Crystal record: CaIr2BP (I4mm)

CaIr2BP was built from CaCo2BP (I4mm) by replacing Co by Ir.

Method
r2SCAN: meta-GGA DFT (our DFT code), gave the structure
HSE06: hybrid DFT (our DFT code), relaxed for itself

Computing times, on virtual CPUs of a shared AMD EPYC server
Method | k-points | One run
r2SCAN (our DFT code) | 10×10×10 | 61 s on 1 CPU
MS-B86bl (VASP) | 10×10×10 | not given
r2SCAN+rVV10 (our DFT code) | 10×10×10 | 43 s on 1 CPU
HSE06 (our DFT code) | 8×8×8 | 63 s on 4 CPUs
One run is the wall time to compute the 5-atom cell from scratch, at fixed geometry with those k-points, plus any analysis of its bands, orbitals and charges, which differs between methods.

The formation energy's elemental references include orthorhombic P. The plasma energy is the unscreened one, from the bands' slopes on the Fermi surface, which was sampled on a fine grid of its own, and not on the k-mesh. It is not the plasmon's energy, which is shifted by transitions between bands. Among metals that have been measured, Drude fits to optical data mostly come within 10% of such values for simple and noble metals. They are up to about 40% lower for transition metals and their compounds, and lower still for strongly correlated ones. The mean over directions is a root mean square. Spin-orbit coupling can matter with Ir: in tests on metals with 5d elements, it lowered the plasma energy by 5% typically and 17% at most. The resistivity is only the part that phonons cause in a perfect, ordered crystal, by the Boltzmann equation with harmonic phonons and no thermal expansion. In tests, half of 74 compounds measured 1.1 to 2 times r2SCAN's value, or 1.2 to 2.1 times PBEsol's, in part from their defects. A quarter measured more, carbides often several times as much, and a few about a third less than was computed. Spin-orbit coupling is left out, and can matter with Ir: in tests with Ta, W, Re, Ir and Pt, leaving it out put the resistivity 4 to 36% low. The mean over directions is the inverse of the mean conductivity, and is near a polycrystal's value. HSE06 tends to make a metal's bands too wide and its moments too large, so a GGA is often nearer to measurement.

Structure
Tetragonal, I4mm (No. 107), with a = 3.918 Å, c = 10.068 Å
B 2a (0, 0, 0.3523)
P 2a (0, 0, 0.6330)
Ca 2a (0, 0, 0.0050)
Ir 4b (0, 1/2, 0.2615)

Properties
Property | Method and value
Formation energy (eV/atom) | r2SCAN gives −0.793, HSE06 gives −0.811
Volume per atom (Å³) | r2SCAN gives 15.46, HSE06 gives 15.36
Resistivity from phonons at 300 K (mean over directions), in μΩ cm | r2SCAN gives 25.7
Drude plasma energy (mean over directions), in eV | r2SCAN gives 4.11

It has no band gap in r2SCAN. It has none in HSE06 either. Local-orbital LDA in the program SIESTA disagrees on the volume per atom, giving 14.06 Å³.

Stability
At 0 K, r2SCAN finds no imaginary vibration in a supercell of 320 atoms.